Relaxed structures: Mg3SSeTe

In Mg3SSeTe, a fraction x of the Mg atoms was replaced by Zn. Every composition used one cell of 12 atoms with 6 of these sites, and the atoms and the lattice relaxed.

Mg3SSeTe (Imm2), relaxed in HSE06 (our DFT code):
{"group": "Imm2", "cell": {"a": 4.277, "b": 4.28, "c": 17.878}, "sites": [["Mg", "2a", 0, 0, 0.3271], ["Mg", "2a", 0, 0, 0.6832], ["Mg", "2a", 0, 0, 0.9898], ["S", "2b", 0, 0.5, 0.7555], ["Se", "2b", 0, 0.5, 0.4079], ["Te", "2b", 0, 0.5, 0.0865]]}

Mg3SSeTe (Imm2), relaxed in r2SCAN+SOC (our DFT code):
{"group": "Imm2", "cell": {"a": 4.278, "b": 4.281, "c": 17.854}, "sites": [["Mg", "2a", 0, 0, 0.3272], ["Mg", "2a", 0, 0, 0.6833], ["Mg", "2a", 0, 0, 0.9896], ["S", "2b", 0, 0.5, 0.7556], ["Se", "2b", 0, 0.5, 0.4078], ["Te", "2b", 0, 0.5, 0.0864]]}

Mg3SSeTe (Imm2), relaxed in WC (SIESTA):
{"group": "Imm2", "cell": {"a": 4.311, "b": 4.315, "c": 17.829}, "sites": [["Mg", "2a", 0, 0, 0.3269], ["Mg", "2a", 0, 0, 0.6833], ["Mg", "2a", 0, 0, 0.9899], ["S", "2b", 0, 0.5, 0.7556], ["Se", "2b", 0, 0.5, 0.4077], ["Te", "2b", 0, 0.5, 0.0866]]}

Mg2ZnSSeTe (C2), relaxed in PBEsol (our DFT code):
{"group": "C2", "cell": {"a": 5.955, "b": 17.372, "c": 5.932, "beta": 90.19}, "sites": [["Mg", "2a", 0, 0.3153, 0], ["Mg", "2a", 0, 0.6741, 0], ["Mg", "2b", 0, 0.1723, 0.5], ["Mg", "2b", 0, 0.5126, 0.5], ["S", "4c", 0.2387, 0.7476, 0.7359], ["Se", "4c", 0.2381, 0.0884, 0.7649], ["Te", "4c", 0.2418, 0.9134, 0.2505], ["Zn", "2a", 0, 0.0043, 0], ["Zn", "2b", 0, 0.8225, 0.5]]}

Mg2ZnSSeTe (C2), relaxed in r2SCAN (our DFT code):
{"group": "C2", "cell": {"a": 5.97, "b": 17.499, "c": 5.951, "beta": 90.12}, "sites": [["Mg", "2a", 0, 0.3158, 0], ["Mg", "2a", 0, 0.6737, 0], ["Mg", "2b", 0, 0.1721, 0.5], ["Mg", "2b", 0, 0.512, 0.5], ["S", "4c", 0.2404, 0.7472, 0.7378], ["Se", "4c", 0.2399, 0.0888, 0.7627], ["Te", "4c", 0.2421, 0.9136, 0.2502], ["Zn", "2a", 0, 0.005, 0], ["Zn", "2b", 0, 0.8223, 0.5]]}

Mg3Zn3S2Se2Te2 (C2), relaxed in PBEsol (our DFT code):
{"group": "C2", "cell": {"a": 5.87, "b": 17.343, "c": 5.871, "beta": 90.3}, "sites": [["Mg", "2a", 0, 0.3284, 0], ["Mg", "2a", 0, 0.6827, 0], ["Mg", "2b", 0, 0.8293, 0.5], ["S", "4c", 0.2391, 0.2515, 0.2616], ["Se", "4c", 0.249, 0.9149, 0.2469], ["Te", "4c", 0.2469, 0.0825, 0.7449], ["Zn", "2a", 0, 0.9939, 0], ["Zn", "2b", 0, 0.1759, 0.5], ["Zn", "2b", 0, 0.4919, 0.5]]}

Mg3Zn3S2Se2Te2 (C2), relaxed in r2SCAN (our DFT code):
{"group": "C2", "cell": {"a": 5.896, "b": 17.436, "c": 5.897, "beta": 90.25}, "sites": [["Mg", "2a", 0, 0.3286, 0], ["Mg", "2a", 0, 0.6824, 0], ["Mg", "2b", 0, 0.8293, 0.5], ["S", "4c", 0.2407, 0.2521, 0.2598], ["Se", "4c", 0.2492, 0.9142, 0.2473], ["Te", "4c", 0.2469, 0.0828, 0.7454], ["Zn", "2a", 0, 0.9935, 0], ["Zn", "2b", 0, 0.1763, 0.5], ["Zn", "2b", 0, 0.4919, 0.5]]}

Mg3Zn3S2Se2Te2 (C2), relaxed in r2SCAN+SOC (our DFT code):
{"group": "C2", "cell": {"a": 5.896, "b": 17.439, "c": 5.897, "beta": 90.25}, "sites": [["Mg", "2a", 0, 0.3286, 0], ["Mg", "2a", 0, 0.6824, 0], ["Mg", "2b", 0, 0.8293, 0.5], ["S", "4c", 0.2407, 0.2521, 0.2598], ["Se", "4c", 0.2492, 0.9142, 0.2473], ["Te", "4c", 0.2469, 0.0828, 0.7454], ["Zn", "2a", 0, 0.9934, 0], ["Zn", "2b", 0, 0.1763, 0.5], ["Zn", "2b", 0, 0.4919, 0.5]]}

Mg3Zn3S2Se2Te2 (C2), relaxed in WC (SIESTA):
{"group": "C2", "cell": {"a": 5.929, "b": 17.427, "c": 5.93, "beta": 90.18}, "sites": [["Mg", "2a", 0, 0.3284, 0], ["Mg", "2a", 0, 0.6811, 0], ["Mg", "2b", 0, 0.8294, 0.5], ["S", "4c", 0.2407, 0.252, 0.2601], ["Se", "4c", 0.2492, 0.9144, 0.2469], ["Te", "4c", 0.2453, 0.0827, 0.7433], ["Zn", "2a", 0, 0.9934, 0], ["Zn", "2b", 0, 0.178, 0.5], ["Zn", "2b", 0, 0.4914, 0.5]]}

MgZn5S2Se2Te2 (C2), relaxed in PBEsol (our DFT code):
{"group": "C2", "cell": {"a": 5.762, "b": 17.053, "c": 5.764, "beta": 90.2}, "sites": [["Mg", "2a", 0, 0.6739, 0], ["S", "4c", 0.2408, 0.248, 0.2599], ["Se", "4c", 0.2438, 0.0875, 0.7422], ["Te", "4c", 0.2494, 0.9137, 0.2469], ["Zn", "2a", 0, 0.0084, 0], ["Zn", "2a", 0, 0.3197, 0], ["Zn", "2b", 0, 0.172, 0.5], ["Zn", "2b", 0, 0.5065, 0.5], ["Zn", "2b", 0, 0.8209, 0.5]]}

MgZn5S2Se2Te2 (C2), relaxed in r2SCAN (our DFT code):
{"group": "C2", "cell": {"a": 5.797, "b": 17.158, "c": 5.798, "beta": 90.13}, "sites": [["Mg", "2a", 0, 0.6734, 0], ["S", "4c", 0.2421, 0.2476, 0.2585], ["Se", "4c", 0.2442, 0.0879, 0.7431], ["Te", "4c", 0.2496, 0.9138, 0.2474], ["Zn", "2a", 0, 0.0083, 0], ["Zn", "2a", 0, 0.3199, 0], ["Zn", "2b", 0, 0.172, 0.5], ["Zn", "2b", 0, 0.5069, 0.5], ["Zn", "2b", 0, 0.8209, 0.5]]}

Zn3SSeTe (Imm2), relaxed in r2SCAN+SOC (our DFT code):
{"group": "Imm2", "cell": {"a": 4.06, "b": 4.061, "c": 17.072}, "sites": [["S", "2b", 0, 0.5, 0.7547], ["Se", "2b", 0, 0.5, 0.4093], ["Te", "2b", 0, 0.5, 0.086], ["Zn", "2a", 0, 0, 0.3277], ["Zn", "2a", 0, 0, 0.6811], ["Zn", "2a", 0, 0, 0.9912]]}

Zn3SSeTe (Imm2), relaxed in WC (SIESTA):
{"group": "Imm2", "cell": {"a": 4.069, "b": 4.07, "c": 17.089}, "sites": [["S", "2b", 0, 0.5, 0.7549], ["Se", "2b", 0, 0.5, 0.4087], ["Te", "2b", 0, 0.5, 0.0864], ["Zn", "2a", 0, 0, 0.3268], ["Zn", "2a", 0, 0, 0.6825], ["Zn", "2a", 0, 0, 0.9907]]}
